Relaxed structures: LaZn2InAs

Films of LaZn2InAs with (100) faces were cut to different thicknesses. Each has the bulk's composition, and bare surfaces. Indices refer to the conventional cell of the ordered crystal (P4/nmm). The in-plane lattice was held at the bulk's, and all atoms relaxed.

The (100) surface of LaZn2InAs (P4/nmm), 4.7 Å film, relaxed in PBE (Quantum ESPRESSO):
10
Lattice="4.7074 0 0 0 10.1134 0 0 0 15.3603" pbc="T T F"
In 0 8.821 6.234
As 2.354 4.764 6.265
Zn 0 6.029 6.469
Zn 2.354 0.159 6.618
La 0 2.895 7.136
La 2.354 7.218 8.224
Zn 0 9.954 8.742
Zn 2.354 4.084 8.891
In 2.354 1.292 9.126
As 0 5.35 9.096

The (100) surface of LaZn2InAs (P4/nmm), 7.1 Å film, relaxed in PBE (Quantum ESPRESSO):
15
Lattice="4.7074 0 0 0 10.1134 0 0 0 17.7205" pbc="T T F"
Zn 2.354 0.283 6.235
In 0 8.857 6.29
As 2.354 4.91 6.424
Zn 0 6.132 6.438
La 0 2.74 6.782
In 2.354 1.21 8.86
Zn 2.354 3.929 8.86
As 0 5.034 8.86
La 2.354 7.223 8.86
Zn 0 9.898 8.86
La 0 2.74 10.938
As 2.354 4.91 11.297
Zn 0 6.132 11.282
In 0 8.857 11.43
Zn 2.354 0.283 11.486

The (100) surface of LaZn2InAs (P4/nmm), 9.4 Å film, relaxed in PBE (Quantum ESPRESSO):
20
Lattice="4.7074 0 0 0 10.1134 0 0 0 20.0808" pbc="T T F"
As 2.354 4.927 6.249
Zn 0 6.179 6.429
In 0 8.913 6.352
Zn 2.354 0.163 6.508
La 0 2.769 6.861
Zn 2.354 4.074 8.665
La 2.354 7.349 8.742
In 2.354 1.44 8.95
Zn 0 10.112 8.863
As 0 5.075 9.012
As 2.354 5.038 11.069
In 0 8.673 11.131
Zn 2.354 0.002 11.218
La 0 2.764 11.339
Zn 0 6.039 11.416
La 2.354 7.345 13.22
Zn 0 9.951 13.573
In 2.354 1.2 13.729
Zn 2.354 3.934 13.652
As 0 5.186 13.832
